Crystal record: ZrCuAl2 (Cmcm)

ZrCuAl2 was derived from ZrRhAl2 (Cmcm) by replacing Rh by Cu.

The geometry is from r2SCAN (our DFT code, 500 eV cutoff) under symmetry constraints. Values from PBEsol (our DFT code) follow a separate relaxation.

Computing times, on virtual CPUs of a shared AMD EPYC server
Method | k-points | One run
r2SCAN (our DFT code) | 10×10×6 | 71 s on 1 CPU
PBEsol (our DFT code) | 10×10×6 | 34 s on 1 CPU
MGGAC (VASP) | 10×10×6 | not given
MS2 (GPAW) | 10×10×6 | not given
HSE06 (our DFT code) | 8×8×5 | 42 s on 6 CPUs
One run is the wall time to compute the 8-atom cell from scratch, at fixed geometry with those k-points, plus any analysis of its bands, orbitals and charges, which differs between methods.

The resistivity is only the part that phonons cause in a perfect, ordered crystal, by the Boltzmann equation with harmonic phonons and no thermal expansion. In tests, half of 74 compounds measured 1.1 to 2 times r2SCAN's value, or 1.2 to 2.1 times PBEsol's, in part from their defects. A quarter measured more, carbides often several times as much, and a few about a third less than was computed. With a mean free path under about 3 nm a real metal's resistivity begins to saturate. That is left out, and may be why PBEsol puts titanium's and vanadium's about 25% high. Vanadium's is 60% high in r2SCAN, which makes its coupling too strong. The mean over directions is the inverse of the mean conductivity, and is near a polycrystal's value.

The crystal is orthorhombic (Cmcm). Its primitive cell in JSON:
{"lattice_angstrom": [[2.005, -4.9003, 0.0], [2.005, 4.9003, 0.0], [0.0, 0.0, 6.5983]], "species": ["Al", "Al", "Al", "Al", "Zr", "Zr", "Cu", "Cu"], "fractional": [[0.6308, 0.3692, 0.0546], [0.3692, 0.6308, 0.9454], [0.3692, 0.6308, 0.5546], [0.6308, 0.3692, 0.4454], [0.9277, 0.0723, 0.25], [0.0723, 0.9277, 0.75], [0.2165, 0.7835, 0.25], [0.7835, 0.2165, 0.75]]}

Method | Formation energy (eV/atom) | Volume per atom (Å³) | Resistivity from phonons at 300 K (mean over directions), in μΩ cm | Bulk modulus (GPa)
r2SCAN | −0.451 | 16.21 | 72.1 | n/a
PBEsol | −0.416 | 15.98 | 88.2 | 124

It has no band gap in r2SCAN. It has none in HSE06 either.

At 0 K, r2SCAN finds no imaginary vibration in a supercell of 256 atoms.